Hexagonal V4Sn3GeH4 from first principles

This crystal was built from VSnH (Cm; itself made from V2H by substitution) by replacing 25% of the Sn by Ge in an ordered pattern.

Method
PBEsol: plane-wave DFT (VASP), gave the structure
MACE-MPA-0: machine-learned potential, relaxed for itself
PBE: plane-wave DFT (GPAW), relaxed for itself

Computing times, on virtual CPUs of a shared server
Method | k-points | One run
PBEsol (VASP) | 8×6×6 | not given
PBE (GPAW) | 8×6×6 | 1.9 min on 4 CPUs
MACE-MPA-0 | n/a | under 1 s on 1 CPU
One run is the wall time to compute the 12-atom cell from scratch, at fixed geometry with those k-points, plus any analysis of its bands, orbitals and charges, which differs between methods.

The density of states is a broadened average over interpolated bands, and can be 20% or more from the value at the Fermi level itself.

Structure
data_V4Sn3GeH4
_symmetry_space_group_name_H-M 'P-6m2'
_symmetry_Int_Tables_number 187
_cell_length_a 6.473
_cell_length_b 6.473
_cell_length_c 3.915
_cell_angle_alpha 90
_cell_angle_beta 90
_cell_angle_gamma 120
loop_
_atom_site_label
_atom_site_fract_x
_atom_site_fract_y
_atom_site_fract_z
H1 0.3348 0.1674 0.5
H2 0.3333 0.6667 0.5
V1 0.1593 0.3186 0.5
V2 0.6667 0.3333 0.5
Ge1 0 0 0
Sn1 0.0005 0.5003 0

Properties
Formation energy (eV/atom): PBEsol gives −0.094, MACE-MPA-0 gives −0.072, PBE gives 0.005
Volume per atom (Å³): PBEsol gives 11.84, MACE-MPA-0 gives 12.35, PBE gives 12.34
Bulk modulus (GPa): MACE-MPA-0 gives 110
Density of states within 0.4 eV of E_F (states/eV per atom): PBEsol gives 0.69, PBE gives 0.75

It has no band gap in PBEsol, and the states at the Fermi level are mainly V d.

Stability
At 0 K, MACE-MPA-0 finds no imaginary vibration in a supercell of 24 atoms. Its PBEsol energy of mixing from VSnH and VGeH in the P-6m2 structure is +24 meV/atom.